HfZr3P4I4 (P3m1)

HfZr3P4I4 was derived from ZrPI (P3m1; itself made from PtSe2 by substitution) by replacing 25% of the Zr by Hf in an ordered pattern.

Method
Our DFT code relaxed the cell in PBE+D3(BJ), with our DFT code's soft PAW datasets, plane waves to 420 eV, Gaussian smearing of 0.02 eV. That geometry also served for the hybrid HSEsol (VASP). A copy was also relaxed with the machine-learned potential MACE-MPA-0+D3(BJ).

Computing times, on virtual CPUs of a shared Intel Xeon (Granite Rapids) server
Method | k-points | One run
PBE+D3(BJ) (our DFT code) | 4×4×4 | 2.1 min on 1 CPU
HSEsol (VASP) | 3×2×2 | not given
MACE-MPA-0+D3(BJ) | n/a | under 1 s on 1 CPU
One run is the wall time to compute the 12-atom cell from scratch, at fixed geometry with those k-points, plus any analysis of its bands, orbitals and charges, which differs between methods.

Spin-orbit coupling is left out of the properties listed below, though the crystal holds I. The formation energy's elemental references include the I2 molecule and orthorhombic P.

Properties
Property | Method and value
Band gap (eV) | PBE+D3(BJ) gives 1.44, HSEsol gives 2.09
Formation energy (eV/atom) | PBE+D3(BJ) gives −0.947, MACE-MPA-0+D3(BJ) gives −0.930
Volume per atom (Å³) | PBE+D3(BJ) gives 26.28, MACE-MPA-0+D3(BJ) gives 28.01
Mean static permittivity | PBE+D3(BJ) gives 19.3

In PBE+D3(BJ) the gap is direct in this ordered cell; the valence edge is mainly I p and P p; the conduction edge is mainly Zr d, P p and Hf d.

Stability
At 0 K, PBE+D3(BJ) finds no imaginary vibration at the zone centre.

Structure
data_HfZr3P4I4
_symmetry_space_group_name_H-M 'P3m1'
_symmetry_Int_Tables_number 156
_cell_length_a 7.641
_cell_length_b 7.641
_cell_length_c 6.237
_cell_angle_alpha 90
_cell_angle_beta 90
_cell_angle_gamma 120
loop_
_atom_site_label
_atom_site_fract_x
_atom_site_fract_y
_atom_site_fract_z
P1 0.1652 0.3303 0.7589
P2 0.6667 0.3333 0.7572
Hf1 0 0 0.9588
Zr1 0.0005 0.5003 0.9549
I1 0.3326 0.1663 0.2857
I2 0.3333 0.6667 0.2855